Magnetic moments of Y6Ni2Ga (Immm)

The starting structure is that of Sm6Co2Ga (Immm), with Co replaced by Ni, and Sm replaced by Y.

VASP relaxed the atoms and the lattice in PBE, with PBE PAW potentials (Ni_pv, Ga_d, Y_sv), a 520 eV cutoff, Gaussian smearing of 0.1 eV and 4×4×4 k-points along the computed cell's own vectors. The spins are collinear and spin–orbit coupling is left out, so no moment has an orbital part. An atom's moment is the part within a sphere round it, so the atoms' moments needn't add up to the cell's.

Computing times, on virtual CPUs of a shared server
Method | k-points | Work | Runs | Total CPU time
PBE (VASP) | 4×4×4 | 1 cell of 18 atoms, relaxed | 4 | 9.5 h
A total includes any relaxation, mostly from another method's geometry, and further runs for band edges, spin states, other properties or references, whose cells and meshes can differ.

The PBE formation energy is against the pure elements, each relaxed by the same method, and has no fitted corrections. In a test on known compounds, such values lay typically 0.05 eV per atom from measured enthalpies, and over 0.18 in one case of ten. It doesn't show whether the crystal is stable against other compounds.

The crystal is orthorhombic (Immm). Its 18-atom cell in extended XYZ format, in Å:
18
Lattice="-4.6548 4.8106 4.9787 4.6548 -4.8106 4.9787 4.6548 4.8106 -4.9787" pbc="T T T"
Ni 0 0 8.756
Ni 4.655 3.341 0
Ni 0 1.47 4.979
Ni 0 0 1.201
Ga 4.655 0 0
Ga 0 4.811 0
Y 0 2.936 2.624
Y 2.018 1.731 0
Y 7.292 1.731 0
Y 2.859 4.811 1.724
Y 1.796 0 6.703
Y 0 6.685 2.624
Y 4.655 -1.874 2.355
Y 1.796 0 3.255
Y 2.859 4.811 -1.724
Y -2.637 3.079 4.979
Y 2.637 3.079 4.979
Y 4.655 1.874 2.355

Spin moments in μB, in the same order of atoms:
PBE: 0.00 0.00 0.00 0.00 0.00 0.00 0.00 0.00 0.00 0.00 0.00 0.00 0.00 0.00 0.00 0.00 0.00 0.00

Property | Method and value
Net spin moment of the 18-atom cell | PBE gives 0.00 μB
Formation energy | PBE gives −0.371 eV/atom
Volume | PBE gives 24.77 Å³ per atom

In PBE the state given has no atom with a moment of 0.1 μB or more, and no gap or one of under 0.1 eV. Its spins started with sizes of 1.5 μB on Ni. The crystal was first relaxed from a start with parallel spins, and two other patterns of signs were then tried at that geometry. Both ended with much the same moments as the first. An order that wasn't tried may lie lower. The relaxation kept the symmetry of the atoms and their starting spins. Any distortions of under 0.02 Å were then averaged out.